Relaxed structures: HfTi3O8

Biaxial strain was applied to HfTi3O8 in the (001) plane. Positive strain is tensile. Indices refer to the conventional cell of the ordered crystal (P2). The atoms and the rest of the lattice relaxed, so that the only stress is the imposed one.

HfTi3O8 (P2), +1% biaxial strain in the (001) plane, relaxed in r2SCAN (VASP):
{"group": "P2", "cell": {"a": 4.687, "b": 5.622, "c": 4.939, "beta": 90.73}, "sites": [["Hf", "1b", 0, 0.8222, 0.5], ["O", "2e", 0.2279, 0.1218, 0.3302], ["O", "2e", 0.2342, 0.8854, 0.8461], ["O", "2e", 0.2647, 0.381, 0.8251], ["O", "2e", 0.2873, 0.6069, 0.3229], ["Ti", "1a", 0, 0.1853, 0], ["Ti", "1c", 0.5, 0.6753, 0], ["Ti", "1d", 0.5, 0.3269, 0.5]]}

HfTi3O8 (P2), +1% biaxial strain in the (001) plane, relaxed in PBEsol (VASP):
{"group": "P2", "cell": {"a": 4.681, "b": 5.603, "c": 4.916, "beta": 90.76}, "sites": [["Hf", "1b", 0, 0.8213, 0.5], ["O", "2e", 0.2274, 0.1218, 0.3304], ["O", "2e", 0.2343, 0.8861, 0.847], ["O", "2e", 0.2647, 0.3809, 0.8246], ["O", "2e", 0.2879, 0.6062, 0.3225], ["Ti", "1a", 0, 0.1867, 0], ["Ti", "1c", 0.5, 0.6762, 0], ["Ti", "1d", 0.5, 0.3257, 0.5]]}

HfTi3O8 (P2), +2% biaxial strain in the (001) plane, relaxed in r2SCAN (VASP):
{"group": "P2", "cell": {"a": 4.733, "b": 5.677, "c": 4.898, "beta": 90.62}, "sites": [["Hf", "1b", 0, 0.8212, 0.5], ["O", "2e", 0.2272, 0.1222, 0.3308], ["O", "2e", 0.2346, 0.8845, 0.8464], ["O", "2e", 0.2652, 0.3803, 0.8259], ["O", "2e", 0.2874, 0.6069, 0.324], ["Ti", "1a", 0, 0.1878, 0], ["Ti", "1c", 0.5, 0.6779, 0], ["Ti", "1d", 0.5, 0.3254, 0.5]]}

HfTi3O8 (P2), +2% biaxial strain in the (001) plane, relaxed in PBEsol (VASP):
{"group": "P2", "cell": {"a": 4.728, "b": 5.658, "c": 4.874, "beta": 90.63}, "sites": [["Hf", "1b", 0, 0.8204, 0.5], ["O", "2e", 0.2267, 0.1221, 0.3311], ["O", "2e", 0.2348, 0.8852, 0.8473], ["O", "2e", 0.2652, 0.3802, 0.8256], ["O", "2e", 0.288, 0.6062, 0.3238], ["Ti", "1a", 0, 0.1892, 0], ["Ti", "1c", 0.5, 0.6788, 0], ["Ti", "1d", 0.5, 0.3241, 0.5]]}

HfTi3O8 (P2), +3% biaxial strain in the (001) plane, relaxed in r2SCAN (VASP):
{"group": "P2", "cell": {"a": 4.78, "b": 5.733, "c": 4.857, "beta": 90.51}, "sites": [["Hf", "1b", 0, 0.82, 0.5], ["O", "2e", 0.2267, 0.1226, 0.3313], ["O", "2e", 0.2351, 0.8835, 0.8465], ["O", "2e", 0.2655, 0.3795, 0.8264], ["O", "2e", 0.2874, 0.607, 0.325], ["Ti", "1a", 0, 0.1905, 0], ["Ti", "1c", 0.5, 0.6806, 0], ["Ti", "1d", 0.5, 0.3238, 0.5]]}

HfTi3O8 (P2), +3% biaxial strain in the (001) plane, relaxed in PBEsol (VASP):
{"group": "P2", "cell": {"a": 4.774, "b": 5.713, "c": 4.832, "beta": 90.51}, "sites": [["Hf", "1b", 0, 0.8193, 0.5], ["O", "2e", 0.2262, 0.1225, 0.3317], ["O", "2e", 0.2353, 0.8843, 0.8476], ["O", "2e", 0.2655, 0.3795, 0.8263], ["O", "2e", 0.288, 0.6062, 0.325], ["Ti", "1a", 0, 0.1917, 0], ["Ti", "1c", 0.5, 0.6814, 0], ["Ti", "1d", 0.5, 0.3225, 0.5]]}

HfTi3O8 (P2), +3% biaxial strain in the (001) plane, other dimensions held, relaxed in r2SCAN (VASP):
{"group": "P2", "cell": {"a": 4.78, "b": 5.733, "c": 4.982, "beta": 90.88}, "sites": [["Hf", "1b", 0, 0.8241, 0.5], ["O", "2e", 0.2256, 0.1248, 0.3311], ["O", "2e", 0.2334, 0.8796, 0.8458], ["O", "2e", 0.2666, 0.3757, 0.826], ["O", "2e", 0.2888, 0.6102, 0.3241], ["Ti", "1a", 0, 0.1887, 0], ["Ti", "1c", 0.5, 0.6778, 0], ["Ti", "1d", 0.5, 0.3287, 0.5]]}

HfTi3O8 (P2), +3% biaxial strain in the (001) plane, other dimensions held, relaxed in PBEsol (VASP):
{"group": "P2", "cell": {"a": 4.774, "b": 5.713, "c": 4.96, "beta": 90.93}, "sites": [["Hf", "1b", 0, 0.8237, 0.5], ["O", "2e", 0.2249, 0.125, 0.3315], ["O", "2e", 0.2335, 0.8801, 0.8469], ["O", "2e", 0.2668, 0.3751, 0.8257], ["O", "2e", 0.2895, 0.6098, 0.324], ["Ti", "1a", 0, 0.1899, 0], ["Ti", "1c", 0.5, 0.6785, 0], ["Ti", "1d", 0.5, 0.3279, 0.5]]}
